Relaxed structures: Pt2Pb7Sn

Biaxial strain was applied to Pt2Pb7Sn in the (001) plane. Positive strain is tensile. Indices refer to the conventional cell of the ordered crystal (Cm). On the tetragonal axes of the simpler crystal in which Sn and Pb aren't told apart, (001) is of the type {001}. The atoms and the rest of the lattice relaxed, so that the only stress is the imposed one.

Pt2Pb7Sn (Cm), -1% biaxial strain in the (001) plane, relaxed in PBEsol (VASP):
{"group": "Cm", "cell": {"a": 9.314, "b": 9.298, "c": 6.035, "beta": 90.84}, "sites": [["Pb", "2a", 0.1751, 0.5, 0.7507], ["Pb", "2a", 0.3213, 0, 0.7284], ["Pb", "2a", 0.3338, 0.5, 0.2566], ["Pb", "4b", 0.0039, 0.3272, 0.2598], ["Pb", "4b", 0.4944, 0.3244, 0.746], ["Pt", "4b", 0.2488, 0.2421, 0.0073], ["Sn", "2a", 0.1757, 0, 0.2381]]}

Pt2Pb7Sn (Cm), -0.5% biaxial strain in the (001) plane, relaxed in PBEsol (VASP):
{"group": "Cm", "cell": {"a": 9.361, "b": 9.345, "c": 6.006, "beta": 90.91}, "sites": [["Pb", "2a", 0.1746, 0.5, 0.7515], ["Pb", "2a", 0.3217, 0, 0.7294], ["Pb", "2a", 0.3346, 0.5, 0.2559], ["Pb", "4b", 0.004, 0.3277, 0.2589], ["Pb", "4b", 0.4941, 0.3248, 0.7466], ["Pt", "4b", 0.2487, 0.2421, 0.0076], ["Sn", "2a", 0.1754, 0, 0.2371]]}

Pt2Pb7Sn (Cm), +0.5% biaxial strain in the (001) plane, relaxed in PBEsol (VASP):
{"group": "Cm", "cell": {"a": 9.455, "b": 9.439, "c": 5.948, "beta": 90.95}, "sites": [["Pb", "2a", 0.1735, 0.5, 0.7534], ["Pb", "2a", 0.3226, 0, 0.7311], ["Pb", "2a", 0.3361, 0.5, 0.2548], ["Pb", "4b", 0.004, 0.3289, 0.2568], ["Pb", "4b", 0.4939, 0.3257, 0.7479], ["Pt", "4b", 0.2487, 0.2422, 0.0082], ["Sn", "2a", 0.1746, 0, 0.2349]]}

Pt2Pb7Sn (Cm), +1% biaxial strain in the (001) plane, relaxed in PBEsol (VASP):
{"group": "Cm", "cell": {"a": 9.502, "b": 9.486, "c": 5.916, "beta": 90.89}, "sites": [["Pb", "2a", 0.1729, 0.5, 0.7546], ["Pb", "2a", 0.3233, 0, 0.7319], ["Pb", "2a", 0.337, 0.5, 0.2541], ["Pb", "4b", 0.0037, 0.3297, 0.2556], ["Pb", "4b", 0.494, 0.3263, 0.7487], ["Pt", "4b", 0.2487, 0.2423, 0.0085], ["Sn", "2a", 0.1739, 0, 0.2337]]}

Pt2Pb7Sn (Cm), +1% biaxial strain in the (001) plane, other dimensions held, relaxed in PBEsol (VASP):
{"group": "Cm", "cell": {"a": 9.502, "b": 9.486, "c": 5.977, "beta": 90.94}, "sites": [["Pb", "2a", 0.1736, 0.5, 0.7554], ["Pb", "2a", 0.3226, 0, 0.732], ["Pb", "2a", 0.3361, 0.5, 0.2537], ["Pb", "4b", 0.0039, 0.3288, 0.2556], ["Pb", "4b", 0.4938, 0.3256, 0.7494], ["Pt", "4b", 0.2487, 0.2421, 0.0082], ["Sn", "2a", 0.1749, 0, 0.2325]]}
